Crystal record: MoFe2Pt3 (P4/mmm)

The starting structure is a calculated one from the Alexandria database (agm005773439).

Method
Structure relaxed by PBEsol in our DFT code. Also run on that structure: the hybrid HSE06 (our DFT code). Relaxed separately: the machine-learned potential PET-OMat-S and r2SCAN (our DFT code).

Computing times, on virtual CPUs of a shared AMD EPYC server
Method | k-points | One run
PBEsol (our DFT code) | 13×13×3 | 40 s on 1 CPU
r2SCAN (our DFT code) | 13×13×3 | 29 s on 1 CPU
MS-B86bl (VASP) | 13×13×3 | not given
HSE06 (our DFT code) | 12×12×3 | 47 s on 8 CPUs
HSEsol (our DFT code) | 12×12×3 | 48 s on 8 CPUs
PET-OMat-S | n/a | under 1 s on 1 CPU
PBEsol+DMFT (w2dynamics) | 14×14×4 | not given
One run is the wall time to compute the 6-atom cell from scratch, at fixed geometry with those k-points, plus any analysis of its bands, orbitals and charges, which differs between methods. DMFT's k-points and times are for primitive cells, which can have fewer atoms, and one run covers its bands and all the iterations of its loop.

HSE06 tends to make a metal's bands too wide and its moments too large, so a GGA is often nearer to measurement. The density of states is a broadened average over interpolated bands, and can be 20% or more from the value at the Fermi level itself. Bulk MoFe2Pt3 was computed with parallel spins. At its relaxed geometry under PBEsol, the lower of two antiparallel starts ends within 15 meV per magnetic atom, so the true order is left open.

Structure
The crystal is tetragonal (P4/mmm). Its primitive cell in POSCAR format:
MoFe2Pt3
1.0
2.7014 0 0
0 2.7014 0
0 0 11.4454
Fe Mo Pt
2 1 3
Direct
0 0 0.3392
0 0 0.6608
0 0 0
0.5 0.5 0.5
0.5 0.5 0.1741
0.5 0.5 0.8259

Stability
At 0 K, PBEsol finds no imaginary vibration at the zone centre.

Properties
Formation energy (eV/atom): PBEsol gives −0.244, PET-OMat-S gives −0.254, r2SCAN gives −0.329
Spin moment per atom (μB): PBEsol gives 1.09, HSE06 gives 1.23, r2SCAN gives 1.19
Volume per atom (Å³): PBEsol gives 13.92, PET-OMat-S gives 14.47, r2SCAN gives 14.31
Bulk modulus (GPa): PBEsol gives 249, PET-OMat-S gives 208, r2SCAN gives 239
Density of states at E_F (states/eV per atom): PBEsol gives 0.66, HSE06 gives 0.42, r2SCAN gives 0.54
Shear modulus (GPa): PBEsol gives 129, PET-OMat-S gives 101, r2SCAN gives 117

It has no band gap in PBEsol, and the states at the Fermi level are mainly Fe d and Pt d. It has none in HSE06 or HSEsol either. The force field EAM disagrees on the shear modulus, giving 50 GPa. Dynamical mean-field theory (PBEsol+DMFT in w2dynamics; U = 6.6 eV and J = 0.82 eV on Fe d; U = 3.2 eV and J = 0.53 eV on Mo d) describes the paramagnet at 600 K. Such results depend on U and J. The paramagnet is a bad metal, in which d electrons of Fe scatter too strongly to form quasiparticles, so it has no mass enhancement. It has unscreened d moments of up to 2.6 μB.